InGa2AlSb3As (P1)

InGa2AlSb3As was modelled from In3AlP3As (Cm; itself made from InP by substitution) by replacing P by Sb, then replacing 66.7% of the In by Ga in an ordered pattern.

Our DFT code relaxed the cell in HSE06, with our DFT code's soft PAW datasets, plane waves to 420 eV, Gaussian smearing of 0.02 eV, and energies, forces and stresses corrected to twice the k-points along each axis by r2SCAN's change. A copy was also relaxed with r2SCAN (our DFT code) and the machine-learned potential MACE-MPA-0.

Computing times, on virtual CPUs of a shared AMD EPYC server
Method | k-points | One run
HSE06 (our DFT code) | 4×4×3 | 1.8 min on 2 CPUs
r2SCAN (our DFT code) | 5×5×4 | 2.3 min on 1 CPU
HISS (our DFT code) | 3×3×2 | 1.7 min on 1 CPU
MACE-MPA-0 | n/a | under 1 s on 1 CPU
One run is the wall time to compute the 8-atom cell from scratch, at fixed geometry with those k-points, plus any analysis of its bands, orbitals and charges, which differs between methods. Semilocal runs correct the energies, forces and stresses of HSE06 (our DFT code) and HISS (our DFT code) for a coarse k-mesh, and a single run's time leaves them out.

Spin-orbit coupling is left out of the properties listed below, though the crystal holds Sb.

The crystal is triclinic (P1). Its primitive cell in extended XYZ format, in Å:
8
Lattice="4.3353 4.3437 -0.017 4.3359 -4.3443 0.0009 -4.3496 0.0129 -6.1058" pbc="T T T"
Al 0.114 -0.005 -0.063
Sb 0.085 -2.159 -4.634
Sb 6.493 0.102 -1.49
Sb -0.108 2.186 -4.642
As 2.169 -0.093 -1.48
In 2.159 2.074 -3.015
Ga 4.229 -0.006 -0.051
Ga 2.159 -2.063 -2.999

Property | Method and value
Band gap (eV) | HSE06 gives 0.92, r2SCAN gives 0.64
Formation energy (eV/atom) | HSE06 gives −0.288, r2SCAN gives −0.282, MACE-MPA-0 gives −0.186
Volume per atom (Å³) | HSE06 gives 28.79, r2SCAN gives 28.76, MACE-MPA-0 gives 29.65
Bulk modulus (GPa) | MACE-MPA-0 gives 49

In HSE06 the gap is direct. AM05 in the program VASP disagrees on the band gap, giving 0.20 eV. PBEsol in our DFT code disagrees on the band gap, giving 0.22 eV.

At 0 K, HSE06 finds no imaginary vibration at the zone centre. Its HSE06 energy of mixing from In3AlSb3As and Ga3AlSb3As in the Cm structure is +6 meV/atom.